Crystal record: GaB4N3Sb2 (R3m)

GaB4N3Sb2 was modelled from GaB4N3P2 (R3m; itself made from BN by substitution) by replacing P by Sb.

How was it computed?
We optimised the atoms and lattice with plane-wave PBEsol in VASP, keeping the symmetry. For comparison we relaxed it with the machine-learned potential PET-MAD-S 1.6.

Computing times, on virtual CPUs of a shared server
Method | k-points | One run
PBEsol (VASP) | 11×11×11 | 3.4 min on 2 CPUs
PET-MAD-S 1.6 | n/a | under 1 s on 1 CPU
One run is the wall time to compute the 10-atom cell from scratch, at fixed geometry with those k-points, plus any analysis of its bands, orbitals and charges, which differs between methods.

A machine-learned potential finds that this structure, once disturbed, distorts and gains at least 437 meV per atom. The density of states is a broadened average over interpolated bands, and can be 20% or more from the value at the Fermi level itself.

What does the calculation predict?
Property | Method and value
Formation energy (eV/atom) | PBEsol gives 0.341, PET-MAD-S 1.6 gives 0.362
Volume per atom (Å³) | PBEsol gives 11.74, PET-MAD-S 1.6 gives 12.11
Density of states at E_F (states/eV per atom) | PBEsol gives 0.21

It has no band gap in PBEsol.

What is known of its stability?
At 0 K, PET-MAD-S 1.6 finds it unstable, with imaginary vibration at the zone centre (down to 107i cm⁻¹). In PBEsol it is unstable against its elements.

Where are the atoms?
The crystal is trigonal (R3m). Its primitive cell in extended XYZ format, in Å:
10
Lattice="1.5919 -2.7573 0 3.1839 0 0 0 1.8382 13.3709" pbc="T T T"
B 1.592 -0.919 13.206
B 1.592 0.919 11.231
B 1.592 -0.919 5.281
B 3.184 -1.838 3.238
N 1.592 0.919 12.749
N 1.592 -0.919 6.762
N 3.184 -1.838 4.745
Sb 3.184 0 10.096
Sb 3.184 0 2.109
Ga 3.184 0 7.465